Hexagonal MgNi2Si from first principles

MgNi2Si was derived from CaNi2Si (P63/mmc) by replacing Ca by Mg.

How was it computed?
PBEsol: plane-wave DFT (VASP), gave the structure
SevenNet-l3i5: machine-learned potential, relaxed for itself

Computing times, on virtual CPUs of a shared server
Method | k-points | One run
PBEsol (VASP) | 11×11×4 | 91 s on 1 CPU
revTPSS (VASP) | 11×11×4 | 6.7 min on 2 CPUs
SevenNet-l3i5 | n/a | under 1 s on 1 CPU
One run is the wall time to compute the 8-atom cell from scratch, at fixed geometry with those k-points, plus any analysis of its bands, orbitals and charges, which differs between methods.

The density of states is a broadened average over interpolated bands, and can be 20% or more from the value at the Fermi level itself. The properties listed below are for a state with no moment on Ni.

What does the calculation predict?
Property | PBEsol | SevenNet-l3i5
Formation energy (eV/atom) | −0.481 | −0.468
Volume per atom (Å³) | 13.08 | 13.35
Bulk modulus (GPa) | n/a | 112
Density of states at E_F (states/eV per atom) | 0.53 | n/a

It has no band gap in PBEsol, and the states at the Fermi level are mainly Ni d.

What is known of its stability?
At 0 K, SevenNet-l3i5 finds no imaginary vibration in a supercell of 32 atoms.

Where are the atoms?
The crystal is hexagonal (P63/mmc). Its primitive cell in POSCAR format:
MgNi2Si
1.0
3.8737 0 0
-1.9368 3.3547 0
0 0 8.0515
Si Mg Ni
2 2 4
Direct
0 0 0.5
0 0 0
0.6667 0.3333 0.75
0.3333 0.6667 0.25
0.6667 0.3333 0.4276
0.3333 0.6667 0.5724
0.3333 0.6667 0.9276
0.6667 0.3333 0.0724